Relaxed structures: SbVAs2Br2

In SbVAs2Br2, every Br atom was replaced by Cl or I. Each began in the structure of SbVAs2Br2, and the atoms and the lattice relaxed within its symmetry.

SbVAs2Cl2 (P-6m2), held on the lattice of SbVAs2Br2, spin-polarized, relaxed in PBE+D3(BJ) (VASP):
{"group": "P-6m2", "cell": {"a": 3.652, "c": 12.657}, "sites": [["As", "2h", "1/3", "2/3", 0.399], ["Cl", "2i", "2/3", "1/3", 0.1591], ["Sb", "1c", "1/3", "2/3", 0], ["V", "1f", "2/3", "1/3", 0.5]]}
